Relaxed structures: C6H12N2S4Sn

In C6H12N2S4Sn, every S atom was replaced by O or Te. Each began in the structure of C6H12N2S4Sn, and the atoms and the lattice relaxed within its symmetry.

C6H12N2S4Sn (C2/c), relaxed in rVV10 (our DFT code):
{"group": "C2/c", "cell": {"a": 8.984, "b": 11.598, "c": 12.163, "beta": 108.02}, "sites": [["C", "8f", 0.038, 0.1457, 0.3884], ["C", "8f", 0.0446, 0.1944, 0.9417], ["C", "8f", 0.2162, 0.108, 0.5837], ["H", "8f", 0.0048, 0.1969, 0.8473], ["H", "8f", 0.0262, 0.0659, 0.1457], ["H", "8f", 0.0368, 0.2201, 0.1469], ["H", "8f", 0.0751, 0.2819, 0.9762], ["H", "8f", 0.1438, 0.1496, 0.3622], ["H", "8f", 0.1482, 0.1383, 0.9709], ["N", "8f", 0.0793, 0.1491, 0.5151], ["S", "8f", 0.1486, 0.4514, 0.475], ["S", "8f", 0.2395, 0.3901, 0.2654], ["Sn", "4e", 0, 0.469, 0.75]]}

C6H12N2S4Sn (C2/c), relaxed in r2SCAN+rVV10 (our DFT code):
{"group": "C2/c", "cell": {"a": 8.978, "b": 11.541, "c": 12.136, "beta": 108.52}, "sites": [["C", "8f", 0.0441, 0.1882, 0.9443], ["C", "8f", 0.0449, 0.1419, 0.3893], ["C", "8f", 0.2195, 0.1077, 0.5854], ["H", "8f", 0.0039, 0.0555, 0.3559], ["H", "8f", 0.0089, 0.1857, 0.8502], ["H", "8f", 0.0471, 0.2052, 0.1484], ["H", "8f", 0.0717, 0.2773, 0.9746], ["H", "8f", 0.1481, 0.1337, 0.9797], ["H", "8f", 0.1485, 0.1634, 0.3651], ["N", "8f", 0.0819, 0.1454, 0.5153], ["S", "8f", 0.1423, 0.4462, 0.4712], ["S", "8f", 0.2368, 0.3907, 0.2646], ["Sn", "4e", 0, 0.4722, 0.75]]}

C6H12N2S4Sn (C2/c), relaxed in LDA (SIESTA) (doubtful: it relaxed to a cell whose proportions differ from the given one's by over 8%):
{"group": "C2/c", "cell": {"a": 8.987, "b": 10.703, "c": 11.788, "beta": 107.33}, "sites": [["C", "8f", 0.0409, 0.1403, 0.3853], ["C", "8f", 0.044, 0.1868, 0.9417], ["C", "8f", 0.2205, 0.1068, 0.5843], ["H", "8f", 0.0052, 0.185, 0.8419], ["H", "8f", 0.0177, 0.2312, 0.1513], ["H", "8f", 0.0425, 0.061, 0.1522], ["H", "8f", 0.0762, 0.2856, 0.9738], ["H", "8f", 0.1495, 0.1276, 0.358], ["H", "8f", 0.1499, 0.1246, 0.9747], ["N", "8f", 0.08, 0.1432, 0.5136], ["S", "8f", 0.1409, 0.451, 0.4763], ["S", "8f", 0.2369, 0.3886, 0.2617], ["Sn", "4e", 0, 0.4627, 0.75]]}

C6H12N2O4Sn (C2/c), relaxed in r2SCAN+rVV10 (our DFT code):
{"group": "C2/c", "cell": {"a": 11.438, "b": 8.029, "c": 10.286, "beta": 91.7}, "sites": [["C", "8f", 0.0871, 0.2302, 0.5917], ["C", "8f", 0.097, 0.0935, 0.3819], ["C", "8f", 0.2286, 0.0053, 0.5644], ["H", "8f", 0.0088, 0.1423, 0.3691], ["H", "8f", 0.0987, 0.0385, 0.8572], ["H", "8f", 0.1552, 0.16, 0.3172], ["H", "8f", 0.1947, 0.4857, 0.4961], ["H", "8f", 0.1984, 0.1241, 0.0625], ["H", "8f", 0.2475, 0.4601, 0.3362], ["N", "8f", 0.136, 0.1145, 0.5165], ["O", "8f", 0, 0.3166, 0.9495], ["O", "8f", 0.1282, 0.2563, 0.709], ["Sn", "4e", 0, 0.4503, 0.75]]}

C6H12N2Te4Sn (C2/c), relaxed in r2SCAN+rVV10 (our DFT code):
{"group": "C2/c", "cell": {"a": 10.257, "b": 11.438, "c": 13.422, "beta": 109.38}, "sites": [["C", "8f", 0.0203, 0.1871, 0.9362], ["C", "8f", 0.0273, 0.1323, 0.4024], ["C", "8f", 0.2037, 0.1061, 0.5764], ["H", "8f", 0.0079, 0.2781, 0.5854], ["H", "8f", 0.0183, 0.2219, 0.3724], ["H", "8f", 0.0191, 0.1385, 0.8659], ["H", "8f", 0.0744, 0.0912, 0.1253], ["H", "8f", 0.0991, 0.084, 0.3737], ["H", "8f", 0.1237, 0.1835, 0.9942], ["N", "8f", 0.077, 0.1354, 0.5178], ["Sn", "4e", 0, 0.4674, 0.75], ["Te", "8f", 0.1553, 0.4693, 0.4875], ["Te", "8f", 0.2296, 0.3761, 0.258]]}
